Relaxed structures from a DFT study of interstitial Zn in MoTe2 (P63/mmc)

They can include metastable forms and reference structures, such as a clean host or a free molecule. Learned potentials proposed many of the starting structures, and made any amorphous part.

A periodic cell (18 Mo, 36 Te and 1 Zn atoms, charge +2), relaxed in DD-RSH-CAM:
55
Lattice="10.6266 0 0 5.3133 9.2029 0 0 0 14.1809" pbc="T T T"
Te 5.315 1.032 1.798
Te 3.546 4.094 1.798
Te 7.085 4.095 1.8
Te 10.629 4.096 1.81
Te 8.857 7.164 1.809
Te 12.406 7.168 1.806
Te 1.769 1.026 1.871
Te 8.859 1.032 1.869
Te 5.319 7.163 1.872
Mo 3.56 2.056 3.581
Mo 7.058 2.053 3.585
Mo 10.624 2.064 3.615
Mo 5.305 5.088 3.584
Mo 8.846 5.111 3.582
Mo 12.405 5.113 3.579
Mo 7.099 8.172 3.615
Mo 10.628 8.191 3.578
Mo 14.152 8.175 3.613
Te 1.789 1.037 5.372
Te 5.313 1.029 5.366
Te 8.842 1.036 5.373
Te 3.545 4.092 5.365
Te 7.082 4.093 5.365
Te 10.631 4.112 5.367
Te 5.315 7.145 5.373
Te 8.875 7.156 5.368
Te 12.388 7.157 5.367
Te 3.552 2.046 8.809
Te 7.064 2.047 8.806
Te 10.626 2.058 8.801
Te 5.309 5.09 8.806
Te 8.857 5.109 8.81
Te 12.394 5.11 8.809
Te 7.098 8.167 8.801
Te 10.626 8.174 8.808
Te 14.151 8.167 8.804
Mo 1.786 1.028 10.562
Mo 5.313 1.012 10.597
Mo 8.841 1.034 10.558
Mo 3.535 4.092 10.595
Mo 7.092 4.092 10.592
Mo 10.635 4.113 10.59
Mo 5.319 7.138 10.559
Mo 12.377 7.145 10.593
Mo 8.882 7.151 10.59
Te 10.622 2.04 12.306
Te 7.081 8.172 12.307
Te 14.17 8.177 12.298
Te 3.534 2.036 12.367
Te 7.083 2.039 12.366
Te 5.311 5.108 12.365
Te 8.855 5.108 12.373
Te 12.393 5.109 12.377
Te 10.624 8.171 12.377
Zn 15.93 9.196 14.178

A periodic cell (18 Mo, 36 Te and 1 Zn atoms, charge +1, net moment 1 μB), relaxed in DD-RSH-CAM:
55
Lattice="10.6266 0 0 5.3133 9.2029 0 0 0 14.1809" pbc="T T T"
Te 5.318 1.035 1.819
Te 3.552 4.095 1.82
Te 7.08 4.093 1.826
Te 10.627 4.096 1.818
Te 8.855 7.162 1.818
Te 12.399 7.164 1.824
Te 1.79 1.038 1.875
Te 8.841 1.037 1.871
Te 5.313 7.148 1.869
Mo 3.568 2.061 3.612
Mo 7.06 2.056 3.617
Mo 10.623 2.06 3.613
Mo 5.309 5.089 3.617
Mo 8.853 5.114 3.595
Mo 12.399 5.106 3.593
Mo 7.094 8.175 3.614
Mo 10.618 8.188 3.593
Mo 14.156 8.178 3.616
Te 1.784 1.034 5.377
Te 5.316 1.022 5.389
Te 8.852 1.033 5.383
Te 3.542 4.097 5.39
Te 7.09 4.097 5.389
Te 10.629 4.104 5.377
Te 5.316 7.155 5.383
Te 8.866 7.158 5.377
Te 12.387 7.156 5.372
Te 3.552 2.047 8.803
Te 7.073 2.045 8.797
Te 10.623 2.048 8.791
Te 5.311 5.099 8.797
Te 8.85 5.106 8.786
Te 12.397 5.105 8.784
Te 7.088 8.17 8.79
Te 10.624 8.18 8.784
Te 14.156 8.169 8.797
Mo 1.784 1.025 10.559
Mo 5.322 1.014 10.582
Mo 8.846 1.029 10.56
Mo 3.541 4.097 10.581
Mo 7.086 4.089 10.579
Mo 10.631 4.114 10.557
Mo 5.317 7.143 10.561
Mo 8.88 7.147 10.558
Mo 12.37 7.141 10.562
Te 3.541 2.039 12.35
Te 10.626 2.054 12.306
Te 8.859 5.11 12.348
Te 7.098 8.166 12.304
Te 14.149 8.165 12.298
Te 7.085 2.041 12.356
Te 5.313 5.106 12.356
Te 12.388 5.108 12.355
Te 10.621 8.168 12.356
Zn 15.936 9.201 14.178

A periodic cell (18 Mo, 36 Te and 1 Zn atoms), relaxed in DD-RSH-CAM:
55
Lattice="10.6266 0 0 5.3133 9.2029 0 0 0 14.1809" pbc="T T T"
Te 5.322 1.041 1.836
Te 3.562 4.095 1.837
Te 7.073 4.089 1.848
Te 10.625 4.099 1.827
Te 8.852 7.16 1.827
Te 12.392 7.161 1.84
Te 1.807 1.046 1.88
Te 8.827 1.042 1.877
Te 5.307 7.133 1.874
Mo 3.578 2.067 3.639
Mo 7.061 2.06 3.647
Mo 10.623 2.058 3.616
Mo 5.313 5.088 3.648
Mo 8.855 5.114 3.609
Mo 12.398 5.098 3.606
Mo 7.09 8.175 3.617
Mo 10.608 8.191 3.607
Mo 14.157 8.18 3.624
Te 1.782 1.033 5.384
Te 5.318 1.018 5.411
Te 8.86 1.032 5.397
Te 3.542 4.101 5.412
Te 7.095 4.101 5.412
Te 10.628 4.099 5.387
Te 5.319 7.161 5.398
Te 8.86 7.157 5.39
Te 12.381 7.153 5.379
Te 7.079 2.046 8.785
Te 10.621 2.041 8.778
Te 3.559 2.051 8.795
Te 5.311 5.105 8.787
Te 8.844 5.102 8.761
Te 12.396 5.101 8.76
Te 7.08 8.171 8.779
Te 10.622 8.184 8.762
Te 14.158 8.17 8.791
Mo 10.626 4.114 10.526
Mo 8.879 7.143 10.527
Mo 12.361 7.136 10.535
Mo 1.783 1.023 10.551
Mo 5.331 1.012 10.567
Mo 8.849 1.028 10.558
Mo 3.541 4.106 10.568
Mo 7.083 4.089 10.565
Mo 5.317 7.145 10.559
Te 3.548 2.042 12.333
Te 7.087 2.044 12.346
Te 10.633 2.069 12.301
Te 5.314 5.104 12.347
Te 8.865 5.113 12.325
Te 12.377 5.107 12.337
Te 7.114 8.162 12.298
Te 10.617 8.162 12.339
Te 14.131 8.157 12.295
Zn -0.001 -0.001 14.178

A periodic cell (MoTe2), relaxed in DD-RSH-CAM:
{"group": "P-1", "cell": {"a": 10.627, "b": 10.627, "c": 14.181, "alpha": 90.0, "beta": 90.0, "gamma": 120.0}, "sites": [["Mo", "2i", 0.1108, 0.5548, 0.2527], ["Mo", "2i", 0.1109, 0.8888, 0.2525], ["Mo", "2i", 0.1115, 0.2221, 0.2526], ["Mo", "2i", 0.222, 0.4444, 0.7475], ["Mo", "2i", 0.2222, 0.1117, 0.7474], ["Mo", "2i", 0.2224, 0.7779, 0.7475], ["Mo", "2i", 0.4442, 0.2218, 0.2525], ["Mo", "2i", 0.4443, 0.5554, 0.2527], ["Mo", "2i", 0.445, 0.889, 0.2527], ["Te", "2i", 0.1114, 0.2223, 0.6218], ["Te", "2i", 0.1116, 0.8888, 0.622], ["Te", "2i", 0.1116, 0.2224, 0.8729], ["Te", "2i", 0.1116, 0.8889, 0.8727], ["Te", "2i", 0.1119, 0.5557, 0.8727], ["Te", "2i", 0.1119, 0.5558, 0.6222], ["Te", "2i", 0.2217, 0.4442, 0.3779], ["Te", "2i", 0.2218, 0.4443, 0.1273], ["Te", "2i", 0.2218, 0.7776, 0.1276], ["Te", "2i", 0.2218, 0.7777, 0.3776], ["Te", "2i", 0.2218, 0.111, 0.1271], ["Te", "2i", 0.2219, 0.111, 0.3783], ["Te", "2i", 0.4445, 0.2221, 0.6221], ["Te", "2i", 0.4446, 0.8886, 0.6221], ["Te", "2i", 0.4447, 0.5556, 0.6223], ["Te", "2i", 0.4448, 0.2223, 0.8727], ["Te", "2i", 0.4449, 0.8888, 0.8728], ["Te", "2i", 0.4449, 0.5556, 0.8726]]}
